Nb8FeCoSi2 (P422)

This crystal was derived from Nb4FeSi (P4/mcc) by replacing 50% of the Fe by Co in an ordered pattern.

How was it computed?
PBE: plane-wave DFT (VASP), gave the structure
MACE-MPA-0: machine-learned potential, relaxed for itself
r2SCAN: meta-GGA DFT (VASP), relaxed for itself

Computing times, on virtual CPUs of a shared server
Method | k-points | One run
PBE (VASP) | 5×5×6 | 3.3 min on 1 CPU
r2SCAN (VASP) | 5×5×6 | 2.6 min on 8 CPUs
MACE-MPA-0 | n/a | under 1 s on 1 CPU
One run is the wall time to compute the 12-atom cell from scratch, at fixed geometry with those k-points, plus any analysis of its bands, orbitals and charges, which differs between methods.

The density of states is a broadened average over interpolated bands, and can be 20% or more from the value at the Fermi level itself. The properties listed below are for a state with no moment on Co or Fe.

What does the calculation predict?
Formation energy (eV/atom): PBE gives −0.343, MACE-MPA-0 gives −0.348
Volume per atom (Å³): PBE gives 16.07, MACE-MPA-0 gives 16.21, r2SCAN gives 15.94
Bulk modulus (GPa): MACE-MPA-0 gives 200
Density of states within 0.4 eV of E_F (states/eV per atom): PBE gives 0.99, r2SCAN gives 0.88

It has no band gap in PBE, and the states at the Fermi level are mainly Nb d.

What is known of its stability?
At 0 K, MACE-MPA-0 finds no imaginary vibration in a supercell of 24 atoms.

Where are the atoms?
The crystal is tetragonal (P422). Its primitive cell in fractional coordinates:
a, b, c = 6.178, 6.178, 5.054 Å; α, β, γ = 90°, 90°, 90°
Si 0.5 0.5 0.75
Si 0.5 0.5 0.25
Co 0 0 0.75
Fe 0 0 0.25
Nb 0.1527 0.3325 0.0003
Nb 0.3325 0.8473 0.0003
Nb 0.8473 0.6675 0.0003
Nb 0.6675 0.8473 0.4997
Nb 0.1527 0.6675 0.4997
Nb 0.8473 0.3325 0.4997
Nb 0.6675 0.1527 0.0003
Nb 0.3325 0.1527 0.4997